Relaxed structures: Zr2TiSiO8

In Zr2TiSiO8, one Ti atom in 4 was replaced by Nb, Sb or Hf. All runs used one cell of 48 atoms, in which the atoms and the lattice relaxed.

Zr2TiSiO8 (Cmm2), relaxed in vdW-DF3-opt1 (Quantum ESPRESSO):
{"group": "Cmm2", "cell": {"a": 6.505, "b": 6.566, "c": 6.119}, "sites": [["O", "4d", 0.1825, 0, 0.9645], ["O", "4d", 0.1918, 0, 0.5305], ["O", "4e", 0, 0.2875, 0.7358], ["O", "4e", 0, 0.3114, 0.2651], ["Si", "2a", 0, 0, 0.7442], ["Ti", "2b", 0, 0.5, 0.5149], ["Zr", "2a", 0, 0, 0.2563], ["Zr", "2b", 0, 0.5, 0.9927]]}

Zr2TiSiO8 (Cmm2), relaxed in r2SCAN+D3(BJ)-ATM (our DFT code):
{"group": "Cmm2", "cell": {"a": 6.488, "b": 6.548, "c": 6.112}, "sites": [["O", "4d", 0.1819, 0, 0.9636], ["O", "4d", 0.1912, 0, 0.5318], ["O", "4e", 0, 0.2869, 0.7355], ["O", "4e", 0, 0.3118, 0.2651], ["Si", "2a", 0, 0, 0.7444], ["Ti", "2b", 0, 0.5, 0.5153], ["Zr", "2a", 0, 0, 0.2567], ["Zr", "2b", 0, 0.5, 0.9918]]}

Nb substituting for Ti in Zr2TiSiO8 (Cmm2), 1 in 4, spin-polarized, relaxed in HSE06 (our DFT code):
{"group": "Fmm2", "cell": {"a": 13.011, "b": 13.127, "c": 12.216}, "sites": [["Nb", "4a", 0, 0, 0.9903], ["O", "8c", 0, 0.093, 0.6182], ["O", "8c", 0, 0.0953, 0.1213], ["O", "8c", 0, 0.1053, 0.384], ["O", "8c", 0, 0.1142, 0.8754], ["O", "8d", 0.1548, 0, 0.4841], ["O", "8d", 0.1549, 0, 0.9832], ["O", "8d", 0.1592, 0, 0.2677], ["O", "8d", 0.1599, 0, 0.7685], ["O", "16e", 0.0915, 0.2463, 0.2667], ["O", "16e", 0.0958, 0.2492, 0.4849], ["O", "16e", 0.2495, 0.1443, 0.8824], ["O", "16e", 0.2496, 0.1555, 0.6173], ["Si", "8c", 0, 0.248, 0.3768], ["Si", "8d", 0.2481, 0, 0.3773], ["Ti", "4a", 0, 0, 0.4945], ["Ti", "8b", 0.25, 0.25, 0.4922], ["Zr", "4a", 0, 0, 0.2563], ["Zr", "4a", 0, 0, 0.7585], ["Zr", "8b", 0.25, 0.25, 0.2538], ["Zr", "8c", 0, 0.2486, 0.6216], ["Zr", "8d", 0.2458, 0, 0.6234]]}

Nb substituting for Ti in Zr2TiSiO8 (Cmm2), 1 in 4, spin-polarized, relaxed in PBEsol (our DFT code):
{"group": "Fmm2", "cell": {"a": 13.016, "b": 13.145, "c": 12.217}, "sites": [["Nb", "4a", 0, 0, 0.9895], ["O", "8c", 0, 0.093, 0.6177], ["O", "8c", 0, 0.0955, 0.1203], ["O", "8c", 0, 0.106, 0.383], ["O", "8c", 0, 0.1143, 0.8776], ["O", "8d", 0.1543, 0, 0.4839], ["O", "8d", 0.155, 0, 0.9839], ["O", "8d", 0.1589, 0, 0.2672], ["O", "8d", 0.1594, 0, 0.7689], ["O", "16e", 0.0918, 0.2468, 0.2669], ["O", "16e", 0.0961, 0.2486, 0.4855], ["O", "16e", 0.2495, 0.1438, 0.8821], ["O", "16e", 0.25, 0.1551, 0.1173], ["Si", "8c", 0, 0.2472, 0.3774], ["Si", "8d", 0.248, 0, 0.3773], ["Ti", "4a", 0, 0, 0.494], ["Ti", "8b", 0.25, 0.25, 0.4922], ["Zr", "4a", 0, 0, 0.255], ["Zr", "4a", 0, 0, 0.7579], ["Zr", "8b", 0.25, 0.25, 0.2531], ["Zr", "8c", 0, 0.2483, 0.6222], ["Zr", "8d", 0.2447, 0, 0.6237]]}

Nb substituting for Ti in Zr2TiSiO8 (Cmm2), 1 in 4, spin-polarized, relaxed in r2SCAN (our DFT code):
{"group": "Fmm2", "cell": {"a": 13.034, "b": 13.164, "c": 12.256}, "sites": [["Nb", "4a", 0, 0, 0.9895], ["O", "8c", 0, 0.0931, 0.618], ["O", "8c", 0, 0.0954, 0.1208], ["O", "8c", 0, 0.1061, 0.3835], ["O", "8c", 0, 0.1151, 0.8764], ["O", "8d", 0.1546, 0, 0.4837], ["O", "8d", 0.1551, 0, 0.9832], ["O", "8d", 0.1591, 0, 0.2679], ["O", "8d", 0.1597, 0, 0.769], ["O", "16e", 0.0916, 0.2464, 0.2671], ["O", "16e", 0.0959, 0.2488, 0.4848], ["O", "16e", 0.2495, 0.1435, 0.8822], ["O", "16e", 0.2498, 0.1553, 0.6173], ["Si", "8c", 0, 0.2475, 0.377], ["Si", "8d", 0.248, 0, 0.3772], ["Ti", "4a", 0, 0, 0.4943], ["Ti", "8b", 0.25, 0.25, 0.4922], ["Zr", "4a", 0, 0, 0.2558], ["Zr", "4a", 0, 0, 0.7586], ["Zr", "8b", 0.25, 0.25, 0.2537], ["Zr", "8c", 0, 0.2486, 0.6218], ["Zr", "8d", 0.2452, 0, 0.6235]]}

Nb substituting for Ti in Zr2TiSiO8 (Cmm2), 1 in 4, spin-polarized, relaxed in r2SCAN+D3(BJ)-ATM (our DFT code):
{"group": "Fmm2", "cell": {"a": 13.009, "b": 13.138, "c": 12.244}, "sites": [["Nb", "4a", 0, 0, 0.9895], ["O", "8c", 0, 0.0931, 0.6181], ["O", "8c", 0, 0.0954, 0.1208], ["O", "8c", 0, 0.1063, 0.3835], ["O", "8c", 0, 0.1153, 0.8764], ["O", "8d", 0.1544, 0, 0.4837], ["O", "8d", 0.1551, 0, 0.9832], ["O", "8d", 0.1591, 0, 0.2678], ["O", "8d", 0.1597, 0, 0.7691], ["O", "16e", 0.0916, 0.2463, 0.2671], ["O", "16e", 0.096, 0.2488, 0.4848], ["O", "16e", 0.2495, 0.1434, 0.8821], ["O", "16e", 0.2498, 0.1553, 0.6172], ["Si", "8c", 0, 0.2473, 0.377], ["Si", "8d", 0.2479, 0, 0.3773], ["Ti", "4a", 0, 0, 0.4944], ["Ti", "8b", 0.25, 0.25, 0.4922], ["Zr", "4a", 0, 0, 0.2559], ["Zr", "4a", 0, 0, 0.7586], ["Zr", "8b", 0.25, 0.25, 0.2538], ["Zr", "8c", 0, 0.2486, 0.6219], ["Zr", "8d", 0.2451, 0, 0.6236]]}

Sb substituting for Ti in Zr2TiSiO8 (Cmm2), 1 in 4, spin-polarized, relaxed in HSE06 (our DFT code):
{"group": "Fmm2", "cell": {"a": 13.007, "b": 13.146, "c": 12.238}, "sites": [["O", "8c", 0, 0.0935, 0.119], ["O", "8c", 0, 0.095, 0.6204], ["O", "8c", 0, 0.1063, 0.8799], ["O", "8c", 0, 0.1133, 0.3751], ["O", "8d", 0.1544, 0, 0.9875], ["O", "8d", 0.1566, 0, 0.4825], ["O", "8d", 0.1584, 0, 0.7702], ["O", "8d", 0.1608, 0, 0.267], ["O", "16e", 0.0914, 0.2472, 0.7666], ["O", "16e", 0.0954, 0.2488, 0.9847], ["O", "16e", 0.2488, 0.1556, 0.6175], ["O", "16e", 0.2499, 0.1445, 0.8826], ["Sb", "4a", 0, 0, 0.9942], ["Si", "8c", 0, 0.2478, 0.3768], ["Si", "8d", 0.2488, 0, 0.3772], ["Ti", "4a", 0, 0, 0.4905], ["Ti", "8b", 0.25, 0.25, 0.4922], ["Zr", "4a", 0, 0, 0.2644], ["Zr", "4a", 0, 0, 0.7504], ["Zr", "8b", 0.25, 0.25, 0.2538], ["Zr", "8c", 0, 0.2483, 0.6216], ["Zr", "8d", 0.2445, 0, 0.6241]]}

Sb substituting for Ti in Zr2TiSiO8 (Cmm2), 1 in 4, spin-polarized, relaxed in PBEsol (our DFT code):
{"group": "Fmm2", "cell": {"a": 13.012, "b": 13.155, "c": 12.245}, "sites": [["O", "8c", 0, 0.0942, 0.1197], ["O", "8c", 0, 0.0946, 0.6174], ["O", "8c", 0, 0.1074, 0.8772], ["O", "8c", 0, 0.1125, 0.3793], ["O", "8d", 0.1551, 0, 0.4824], ["O", "8d", 0.1559, 0, 0.9878], ["O", "8d", 0.1576, 0, 0.7703], ["O", "8d", 0.1606, 0, 0.2662], ["O", "16e", 0.0916, 0.2482, 0.7673], ["O", "16e", 0.0958, 0.2477, 0.9857], ["O", "16e", 0.2471, 0.1553, 0.6176], ["O", "16e", 0.2496, 0.144, 0.3822], ["Sb", "4a", 0, 0, 0.9932], ["Si", "8c", 0, 0.2484, 0.378], ["Si", "8d", 0.2484, 0, 0.3771], ["Ti", "4a", 0, 0, 0.488], ["Ti", "8b", 0.25, 0.25, 0.4924], ["Zr", "4a", 0, 0, 0.2624], ["Zr", "4a", 0, 0, 0.7482], ["Zr", "8b", 0.25, 0.25, 0.2534], ["Zr", "8c", 0, 0.2489, 0.6227], ["Zr", "8d", 0.243, 0, 0.6245]]}

Sb substituting for Ti in Zr2TiSiO8 (Cmm2), 1 in 4, spin-polarized, relaxed in r2SCAN (our DFT code):
{"group": "Fmm2", "cell": {"a": 13.026, "b": 13.176, "c": 12.275}, "sites": [["O", "8c", 0, 0.0938, 0.1189], ["O", "8c", 0, 0.0948, 0.6189], ["O", "8c", 0, 0.1067, 0.8794], ["O", "8c", 0, 0.114, 0.3768], ["O", "8d", 0.1547, 0, 0.9875], ["O", "8d", 0.1559, 0, 0.482], ["O", "8d", 0.158, 0, 0.7706], ["O", "8d", 0.1609, 0, 0.2669], ["O", "16e", 0.0914, 0.2472, 0.7673], ["O", "16e", 0.0956, 0.2482, 0.9848], ["O", "16e", 0.2481, 0.1555, 0.6176], ["O", "16e", 0.2498, 0.1436, 0.3824], ["Sb", "4a", 0, 0, 0.994], ["Si", "8c", 0, 0.2485, 0.3773], ["Si", "8d", 0.2487, 0, 0.3771], ["Ti", "4a", 0, 0, 0.4887], ["Ti", "8b", 0.25, 0.25, 0.4923], ["Zr", "4a", 0, 0, 0.2642], ["Zr", "4a", 0, 0, 0.7494], ["Zr", "8b", 0.25, 0.25, 0.2539], ["Zr", "8c", 0, 0.2486, 0.622], ["Zr", "8d", 0.2438, 0, 0.6242]]}

Sb substituting for Ti in Zr2TiSiO8 (Cmm2), 1 in 4, spin-polarized, relaxed in r2SCAN+D3(BJ)-ATM (our DFT code):
{"group": "Fmm2", "cell": {"a": 12.999, "b": 13.148, "c": 12.262}, "sites": [["O", "8c", 0, 0.0938, 0.1189], ["O", "8c", 0, 0.0947, 0.6188], ["O", "8c", 0, 0.1069, 0.8795], ["O", "8c", 0, 0.1142, 0.3768], ["O", "8d", 0.1546, 0, 0.9876], ["O", "8d", 0.1558, 0, 0.4819], ["O", "8d", 0.1579, 0, 0.7707], ["O", "8d", 0.1608, 0, 0.2668], ["O", "16e", 0.0914, 0.247, 0.7673], ["O", "16e", 0.0958, 0.2481, 0.9848], ["O", "16e", 0.2481, 0.1555, 0.6175], ["O", "16e", 0.2498, 0.1434, 0.3823], ["Sb", "4a", 0, 0, 0.994], ["Si", "8c", 0, 0.2486, 0.3774], ["Si", "8d", 0.2487, 0, 0.3771], ["Ti", "4a", 0, 0, 0.4885], ["Ti", "8b", 0.25, 0.25, 0.4924], ["Zr", "4a", 0, 0, 0.2641], ["Zr", "4a", 0, 0, 0.7494], ["Zr", "8b", 0.25, 0.25, 0.254], ["Zr", "8c", 0, 0.2486, 0.6221], ["Zr", "8d", 0.2436, 0, 0.6242]]}

Hf substituting for Ti in Zr2TiSiO8 (Cmm2), 1 in 4, relaxed in HSE06 (our DFT code):
{"group": "Fmm2", "cell": {"a": 13.036, "b": 13.134, "c": 12.258}, "sites": [["Hf", "4a", 0, 0, 0.995], ["O", "8c", 0, 0.0935, 0.6172], ["O", "8c", 0, 0.0963, 0.1258], ["O", "8c", 0, 0.1059, 0.3842], ["O", "8c", 0, 0.1101, 0.8739], ["O", "8d", 0.1528, 0, 0.4837], ["O", "8d", 0.159, 0, 0.7691], ["O", "8d", 0.1599, 0, 0.9844], ["O", "8d", 0.16, 0, 0.2675], ["O", "16e", 0.0913, 0.2483, 0.2668], ["O", "16e", 0.095, 0.2481, 0.9844], ["O", "16e", 0.2472, 0.1558, 0.6172], ["O", "16e", 0.2491, 0.145, 0.3825], ["Si", "8c", 0, 0.2485, 0.8762], ["Si", "8d", 0.2478, 0, 0.3778], ["Ti", "4a", 0, 0, 0.4925], ["Ti", "8b", 0.25, 0.25, 0.4915], ["Zr", "4a", 0, 0, 0.2586], ["Zr", "4a", 0, 0, 0.7521], ["Zr", "8b", 0.25, 0.25, 0.2534], ["Zr", "8c", 0, 0.2487, 0.6216], ["Zr", "8d", 0.2453, 0, 0.6227]]}

Hf substituting for Ti in Zr2TiSiO8 (Cmm2), 1 in 4, relaxed in PBEsol (our DFT code):
{"group": "Fmm2", "cell": {"a": 13.037, "b": 13.153, "c": 12.258}, "sites": [["Hf", "4a", 0, 0, 0.9953], ["O", "8c", 0, 0.0938, 0.6171], ["O", "8c", 0, 0.0965, 0.1256], ["O", "8c", 0, 0.1064, 0.384], ["O", "8c", 0, 0.11, 0.8743], ["O", "8d", 0.1526, 0, 0.4839], ["O", "8d", 0.1586, 0, 0.7692], ["O", "8d", 0.1594, 0, 0.9849], ["O", "8d", 0.1596, 0, 0.2672], ["O", "16e", 0.0917, 0.2484, 0.2669], ["O", "16e", 0.0953, 0.2482, 0.9847], ["O", "16e", 0.247, 0.1555, 0.6171], ["O", "16e", 0.2491, 0.1446, 0.3822], ["Si", "8c", 0, 0.2487, 0.8764], ["Si", "8d", 0.248, 0, 0.3779], ["Ti", "4a", 0, 0, 0.4927], ["Ti", "8b", 0.25, 0.25, 0.4914], ["Zr", "4a", 0, 0, 0.2581], ["Zr", "4a", 0, 0, 0.7518], ["Zr", "8b", 0.25, 0.25, 0.2526], ["Zr", "8c", 0, 0.2487, 0.6218], ["Zr", "8d", 0.245, 0, 0.6231]]}

Hf substituting for Ti in Zr2TiSiO8 (Cmm2), 1 in 4, relaxed in r2SCAN (our DFT code):
{"group": "Fmm2", "cell": {"a": 13.055, "b": 13.167, "c": 12.298}, "sites": [["Hf", "4a", 0, 0, 0.9949], ["O", "8c", 0, 0.0936, 0.6172], ["O", "8c", 0, 0.0963, 0.1253], ["O", "8c", 0, 0.1067, 0.3839], ["O", "8c", 0, 0.1104, 0.8745], ["O", "8d", 0.1528, 0, 0.4835], ["O", "8d", 0.1588, 0, 0.7695], ["O", "8d", 0.1595, 0, 0.9843], ["O", "8d", 0.1599, 0, 0.2678], ["O", "16e", 0.0914, 0.2484, 0.2672], ["O", "16e", 0.0951, 0.2482, 0.9841], ["O", "16e", 0.2472, 0.1557, 0.6172], ["O", "16e", 0.2491, 0.1442, 0.3822], ["Si", "8c", 0, 0.2486, 0.8763], ["Si", "8d", 0.248, 0, 0.3779], ["Ti", "4a", 0, 0, 0.4925], ["Ti", "8b", 0.25, 0.25, 0.4914], ["Zr", "4a", 0, 0, 0.2584], ["Zr", "4a", 0, 0, 0.7523], ["Zr", "8b", 0.25, 0.25, 0.2533], ["Zr", "8c", 0, 0.2488, 0.6216], ["Zr", "8d", 0.2452, 0, 0.6228]]}

Hf substituting for Ti in Zr2TiSiO8 (Cmm2), 1 in 4, relaxed in vdW-DF3-opt1 (Quantum ESPRESSO):
{"group": "Fmm2", "cell": {"a": 13.06, "b": 13.175, "c": 12.3}, "sites": [["Hf", "4a", 0, 0, 0.9952], ["O", "8c", 0, 0.0939, 0.6171], ["O", "8c", 0, 0.0964, 0.1255], ["O", "8c", 0, 0.1066, 0.3838], ["O", "8c", 0, 0.11, 0.8744], ["O", "8d", 0.1523, 0, 0.484], ["O", "8d", 0.1584, 0, 0.7691], ["O", "8d", 0.1591, 0, 0.9851], ["O", "8d", 0.1595, 0, 0.2671], ["O", "16e", 0.0918, 0.2485, 0.2667], ["O", "16e", 0.0955, 0.2481, 0.9848], ["O", "16e", 0.2469, 0.1555, 0.6171], ["O", "16e", 0.2491, 0.1443, 0.382], ["Si", "8c", 0, 0.2486, 0.8764], ["Si", "8d", 0.248, 0, 0.3779], ["Ti", "4a", 0, 0, 0.4928], ["Ti", "8b", 0.25, 0.25, 0.4916], ["Zr", "4a", 0, 0, 0.2582], ["Zr", "4a", 0, 0, 0.7518], ["Zr", "8b", 0.25, 0.25, 0.2528], ["Zr", "8c", 0, 0.2488, 0.6218], ["Zr", "8d", 0.2451, 0, 0.6231]]}

Hf substituting for Ti in Zr2TiSiO8 (Cmm2), 1 in 4, relaxed in r2SCAN+D3(BJ)-ATM (our DFT code):
{"group": "Fmm2", "cell": {"a": 13.029, "b": 13.14, "c": 12.285}, "sites": [["Hf", "4a", 0, 0, 0.9949], ["O", "8c", 0, 0.0936, 0.6172], ["O", "8c", 0, 0.0963, 0.1254], ["O", "8c", 0, 0.107, 0.3839], ["O", "8c", 0, 0.1106, 0.8745], ["O", "8d", 0.1526, 0, 0.4834], ["O", "8d", 0.1588, 0, 0.7696], ["O", "8d", 0.1595, 0, 0.9844], ["O", "8d", 0.1598, 0, 0.2677], ["O", "16e", 0.0914, 0.2484, 0.2672], ["O", "16e", 0.0952, 0.2482, 0.9842], ["O", "16e", 0.247, 0.1557, 0.6171], ["O", "16e", 0.2491, 0.144, 0.3822], ["Si", "8c", 0, 0.2488, 0.8763], ["Si", "8d", 0.248, 0, 0.3779], ["Ti", "4a", 0, 0, 0.4926], ["Ti", "8b", 0.25, 0.25, 0.4915], ["Zr", "4a", 0, 0, 0.2585], ["Zr", "4a", 0, 0, 0.7523], ["Zr", "8b", 0.25, 0.25, 0.2533], ["Zr", "8c", 0, 0.2488, 0.6217], ["Zr", "8d", 0.2452, 0, 0.6229]]}
